V2MoFe (F-43m)

V2MoFe was modelled from V2MoCr (F-43m) by replacing Cr by Fe.

Method
Our DFT code relaxed the cell in r2SCAN, with our DFT code's soft PAW datasets, plane waves to 500 eV, Gaussian smearing of 0.1 eV. That geometry also served for PBEsol+SOC (VASP). A copy was also relaxed with PBEsol (our DFT code).

Computing times, on virtual CPUs of a shared Intel Xeon server
Method | k-points | One run
r2SCAN (our DFT code) | 11×11×11 | 2.4 min on 1 CPU
r2SCAN (VASP) | 11×11×11 | not given
PBEsol (our DFT code) | 11×11×11 | 2.3 min on 1 CPU
PBEsol+SOC (VASP) | 11×11×11 | not given
MS2 (VASP) | 11×11×11 | not given
mBEEF (VASP) | 11×11×11 | not given
One run is the wall time to compute the 4-atom cell from scratch, at fixed geometry with those k-points, plus any analysis of its bands, orbitals and charges, which differs between methods.

r2SCAN tends to overstate a metal's moments. The density of states is a broadened average over interpolated bands, and can be 20% or more from the value at the Fermi level itself. The spins were started parallel, and another order may lie lower.

Structure
The crystal is cubic (F-43m). Its primitive cell in JSON:
{"lattice_angstrom": [[-2.1229, -2.1229, 3.0023], [0.0, -4.2459, 0.0], [2.1229, -2.1229, 3.0023]], "species": ["V", "V", "Fe", "Mo"], "fractional": [[0.0, 0.0, 0.0], [0.75, 0.75, 0.75], [0.25, 0.25, 0.25], [0.5, 0.5, 0.5]]}

Properties
Formation energy (eV/atom): PBEsol gives −0.062
Spin moment per atom (μB): PBEsol gives 0.05, PBEsol+SOC gives 0.15
Volume per atom (Å³): PBEsol gives 12.66
Bulk modulus (GPa): PBEsol gives 237
Density of states at E_F (states/eV per atom): PBEsol gives 0.94, PBEsol+SOC gives 0.96

MS2 in the program VASP disagrees on the density of states at E_F, giving 0.59 states/eV per atom. The hybrid HSE03 in our DFT code has no result, as its electronic state failed the program's own checks. The hybrid HSE06 in our DFT code has no result, as its electronic state failed the program's own checks.

Stability
At 0 K, r2SCAN finds no imaginary vibration at the zone centre.